Relaxed structures: Zn2SnGeO6

In Zn2SnGeO6, one O atom in 24 (4-fold site) was replaced by N or F. All runs used one cell of 40 atoms, in which the atoms and the lattice relaxed.

N substituting for O (4-fold site) in Zn2SnGeO6 (R3), 1 in 24, spin-polarized, relaxed in PBE:
40
Lattice="5.2228 3.0176 -4.6009 5.2176 -3.016 4.596 0.0012 -6.026 -4.5934" pbc="T T T"
Sn 5.228 -3 -9.162
O 7.147 -2.996 -5.951
O 4.253 -1.348 -5.954
O 4.271 -4.677 -5.926
Zn 5.225 -3.009 -5.344
Sn 5.227 -6.033 -4.563
Sn 7.826 -1.509 -4.564
Sn 2.618 -1.494 -4.543
O 8.646 -6.269 -3.594
O 3.436 -6.25 -3.56
O 0.696 -4.352 -3.576
O 5.93 -4.375 -3.551
O 3.698 -2.947 -3.558
O 6.019 -1.729 -3.601
O 6.323 1.592 -3.576
O 8.874 -2.949 -3.515
O 3.338 0.137 -3.511
Zn 7.833 -4.565 -2.955
Zn 2.604 -4.523 -2.98
Zn 5.249 0.012 -2.986
Ge 2.616 -7.519 -2.304
Ge 5.207 -3.009 -2.306
Ge 2.624 1.484 -2.316
O 7.173 -6.026 -1.369
O 6.854 0.186 -1.359
O 4.26 -7.686 -1.335
O 4.229 -4.373 -1.339
O 1.65 -3.182 -1.349
N 6.864 -3.119 -1.296
O 4.527 -1.498 -1.336
O 9.783 -1.485 -1.349
O 1.639 0.16 -1.345
Zn 5.245 -6.017 -0.768
Zn 7.852 -1.48 -0.832
Zn 2.602 -1.508 -0.741
O 6.016 -4.767 1.022
O 3.303 -2.864 1.043
O 6.305 -1.455 1.032
Zn 5.214 -3.023 1.614
Ge 5.216 -6.032 2.293

F substituting for O (4-fold site) in Zn2SnGeO6 (R3), 1 in 24, relaxed in PBE:
40
Lattice="5.2223 3.0045 -4.5941 5.3139 -3.0428 4.6734 -0.0128 -6.0282 -4.6212" pbc="T T T"
Ge 2.607 -4.532 -6.898
O 4.293 -4.703 -5.96
O 4.216 -1.36 -5.956
O 7.191 -3.032 -5.928
Zn 5.251 -3.014 -5.483
Sn 0.037 -6.022 -4.604
Sn 5.258 -6.039 -4.538
Sn 2.65 -1.571 -4.516
Sn 7.86 -1.538 -4.509
O 3.46 -6.274 -3.554
O 0.68 -4.355 -3.575
O 3.671 -3.056 -3.58
O 3.316 0.147 -3.589
O 8.767 -6.304 -3.512
O 5.989 -4.384 -3.472
O 8.954 -2.973 -3.483
O 6.027 -1.76 -3.546
O 6.353 1.559 -3.543
Zn 7.915 -4.597 -3.006
Zn 5.24 0.002 -2.961
Zn 2.552 -4.598 -2.929
Ge 5.114 -3.03 -2.388
O 4.34 -7.717 -1.317
O 7.232 -6.01 -1.306
O 4.305 -4.364 -1.296
O 1.654 -3.198 -1.342
O 4.557 -1.529 -1.346
O 9.851 -1.52 -1.285
O 1.677 0.15 -1.339
O 6.929 0.134 -1.284
F 6.914 -3.141 -1.24
Zn 5.285 -6.028 -0.717
Zn 2.633 -1.537 -0.697
Zn 7.981 -1.414 -0.542
O 6.116 -4.758 1.064
O 3.366 -2.88 1.076
O 6.408 -1.462 1.07
Zn 5.285 -3.025 1.647
Ge 2.684 -1.542 2.33
Ge 5.298 -6.042 2.358
